Relaxed structures: Sc2InAl3Mg3O12

Biaxial strain was applied to Sc2InAl3Mg3O12 in the (001) plane. Positive strain is tensile. Indices refer to the conventional cell of the ordered crystal (Cm). On the hexagonal axes of the simpler crystal in which In and Sc aren't told apart, (001) is of the type {0001}. The atoms and the rest of the lattice relaxed, so that the only stress is the imposed one.

Sc2InAl3Mg3O12 (Cm), +0.5% biaxial strain in the (001) plane, relaxed in r2SCAN (VASP):
{"group": "Cm", "cell": {"a": 5.667, "b": 9.816, "c": 8.489, "beta": 102.86}, "sites": [["Al", "2a", 0.2876, 0.5, 0.3626], ["Al", "4b", 0.2873, 0.1666, 0.362], ["In", "2a", 0.0027, 0, 0.0085], ["Mg", "2a", 0.2168, 0, 0.6473], ["Mg", "4b", 0.2152, 0.3328, 0.6473], ["O", "2a", 0.1215, 0, 0.3661], ["O", "2a", 0.2091, 0.5, 0.1397], ["O", "2a", 0.305, 0, 0.8865], ["O", "2a", 0.3628, 0.5, 0.5882], ["O", "4b", 0.1224, 0.3336, 0.3663], ["O", "4b", 0.2153, 0.1687, 0.1397], ["O", "4b", 0.2907, 0.3285, 0.8864], ["O", "4b", 0.362, 0.1666, 0.586], ["Sc", "4b", 0.0044, 0.3334, 0.0129]]}

Sc2InAl3Mg3O12 (Cm), +0.5% biaxial strain in the (001) plane, relaxed in PBEsol (VASP):
{"group": "Cm", "cell": {"a": 5.668, "b": 9.818, "c": 8.502, "beta": 102.84}, "sites": [["Al", "2a", 0.2126, 0, 0.6381], ["Al", "4b", 0.213, 0.3334, 0.6387], ["In", "2a", 0.4973, 0.5, 0.9914], ["Mg", "2a", 0.2826, 0.5, 0.3514], ["Mg", "4b", 0.2844, 0.1672, 0.3514], ["O", "2a", 0.1373, 0, 0.4119], ["O", "2a", 0.1932, 0.5, 0.1121], ["O", "2a", 0.2921, 0, 0.8615], ["O", "2a", 0.3789, 0.5, 0.635], ["O", "4b", 0.1381, 0.3334, 0.4143], ["O", "4b", 0.2095, 0.1721, 0.1121], ["O", "4b", 0.2847, 0.3309, 0.8615], ["O", "4b", 0.378, 0.1664, 0.6349], ["Sc", "4b", 0.4953, 0.1666, 0.9862]]}

Sc2InAl3Mg3O12 (Cm), +1% biaxial strain in the (001) plane, relaxed in r2SCAN (VASP):
{"group": "Cm", "cell": {"a": 5.696, "b": 9.865, "c": 8.456, "beta": 102.98}, "sites": [["Al", "2a", 0.2876, 0.5, 0.3626], ["Al", "4b", 0.2873, 0.1666, 0.362], ["In", "2a", 0.0026, 0, 0.0081], ["Mg", "2a", 0.2166, 0, 0.6465], ["Mg", "4b", 0.215, 0.3328, 0.6466], ["O", "2a", 0.1217, 0, 0.3667], ["O", "2a", 0.2093, 0.5, 0.1394], ["O", "2a", 0.305, 0, 0.8869], ["O", "2a", 0.3628, 0.5, 0.5887], ["O", "4b", 0.1224, 0.3336, 0.3664], ["O", "4b", 0.215, 0.1686, 0.1393], ["O", "4b", 0.2909, 0.3286, 0.8869], ["O", "4b", 0.3622, 0.1667, 0.5865], ["Sc", "4b", 0.0044, 0.3334, 0.0129]]}

Sc2InAl3Mg3O12 (Cm), +1% biaxial strain in the (001) plane, relaxed in PBEsol (VASP):
{"group": "Cm", "cell": {"a": 5.696, "b": 9.867, "c": 8.468, "beta": 102.96}, "sites": [["Al", "2a", 0.2125, 0, 0.6381], ["Al", "4b", 0.213, 0.3334, 0.6388], ["In", "2a", 0.4974, 0.5, 0.9918], ["Mg", "2a", 0.2829, 0.5, 0.3522], ["Mg", "4b", 0.2846, 0.1673, 0.3521], ["O", "2a", 0.1372, 0, 0.4113], ["O", "2a", 0.1931, 0.5, 0.1117], ["O", "2a", 0.2918, 0, 0.8619], ["O", "2a", 0.3787, 0.5, 0.6344], ["O", "4b", 0.1378, 0.3333, 0.4138], ["O", "4b", 0.2093, 0.1721, 0.1116], ["O", "4b", 0.2851, 0.3311, 0.8619], ["O", "4b", 0.378, 0.1664, 0.6349], ["Sc", "4b", 0.4953, 0.1666, 0.9862]]}

Sc2InAl3Mg3O12 (Cm), +1.5% biaxial strain in the (001) plane, relaxed in r2SCAN (VASP):
{"group": "Cm", "cell": {"a": 5.724, "b": 9.914, "c": 8.424, "beta": 103.09}, "sites": [["Al", "2a", 0.2123, 0, 0.6374], ["Al", "4b", 0.2128, 0.3334, 0.638], ["In", "2a", 0.4975, 0.5, 0.9922], ["Mg", "2a", 0.2836, 0.5, 0.3542], ["Mg", "4b", 0.2852, 0.1672, 0.354], ["O", "2a", 0.1371, 0, 0.4108], ["O", "2a", 0.1949, 0.5, 0.1127], ["O", "2a", 0.2906, 0, 0.861], ["O", "2a", 0.3782, 0.5, 0.6329], ["O", "4b", 0.1375, 0.3333, 0.4129], ["O", "4b", 0.2089, 0.1714, 0.1127], ["O", "4b", 0.2853, 0.3316, 0.8611], ["O", "4b", 0.3776, 0.1664, 0.6336], ["Sc", "4b", 0.4956, 0.1666, 0.9871]]}

Sc2InAl3Mg3O12 (Cm), +1.5% biaxial strain in the (001) plane, relaxed in PBEsol (VASP):
{"group": "Cm", "cell": {"a": 5.725, "b": 9.916, "c": 8.435, "beta": 103.08}, "sites": [["Al", "2a", 0.2125, 0, 0.6381], ["Al", "4b", 0.2131, 0.3335, 0.6388], ["In", "2a", 0.4975, 0.5, 0.9922], ["Mg", "2a", 0.2831, 0.5, 0.353], ["Mg", "4b", 0.2848, 0.1673, 0.3527], ["O", "2a", 0.1372, 0, 0.4108], ["O", "2a", 0.193, 0.5, 0.1113], ["O", "2a", 0.2916, 0, 0.8622], ["O", "2a", 0.3786, 0.5, 0.6339], ["O", "4b", 0.1376, 0.3332, 0.4132], ["O", "4b", 0.2091, 0.1721, 0.1111], ["O", "4b", 0.2854, 0.3313, 0.8623], ["O", "4b", 0.378, 0.1664, 0.635], ["Sc", "4b", 0.4953, 0.1666, 0.9861]]}

Sc2InAl3Mg3O12 (Cm), +1.5% biaxial strain in the (001) plane, other dimensions held, relaxed in r2SCAN (VASP):
{"group": "Cm", "cell": {"a": 5.724, "b": 9.914, "c": 8.528, "beta": 102.93}, "sites": [["Al", "2a", 0.2125, 0, 0.6376], ["Al", "4b", 0.2128, 0.3334, 0.6382], ["In", "2a", 0.4971, 0.5, 0.991], ["Mg", "2a", 0.2834, 0.5, 0.3534], ["Mg", "4b", 0.2849, 0.1672, 0.3533], ["O", "2a", 0.1375, 0, 0.4124], ["O", "2a", 0.195, 0.5, 0.1126], ["O", "2a", 0.2908, 0, 0.8604], ["O", "2a", 0.3784, 0.5, 0.6337], ["O", "4b", 0.1381, 0.3333, 0.4145], ["O", "4b", 0.2088, 0.1713, 0.1126], ["O", "4b", 0.2848, 0.3313, 0.8604], ["O", "4b", 0.3777, 0.1664, 0.6338], ["Sc", "4b", 0.4955, 0.1666, 0.9867]]}

Sc2InAl3Mg3O12 (Cm), +1.5% biaxial strain in the (001) plane, other dimensions held, relaxed in PBEsol (VASP):
{"group": "Cm", "cell": {"a": 5.725, "b": 9.916, "c": 8.542, "beta": 102.91}, "sites": [["Al", "2a", 0.2127, 0, 0.6383], ["Al", "4b", 0.213, 0.3334, 0.6389], ["In", "2a", 0.497, 0.5, 0.9907], ["Mg", "2a", 0.2829, 0.5, 0.3521], ["Mg", "4b", 0.2845, 0.1672, 0.352], ["O", "2a", 0.1375, 0, 0.4125], ["O", "2a", 0.1932, 0.5, 0.1112], ["O", "2a", 0.2921, 0, 0.8616], ["O", "2a", 0.3789, 0.5, 0.6349], ["O", "4b", 0.1382, 0.3333, 0.4147], ["O", "4b", 0.209, 0.172, 0.1111], ["O", "4b", 0.2848, 0.3309, 0.8616], ["O", "4b", 0.3781, 0.1664, 0.6351], ["Sc", "4b", 0.4952, 0.1666, 0.9858]]}
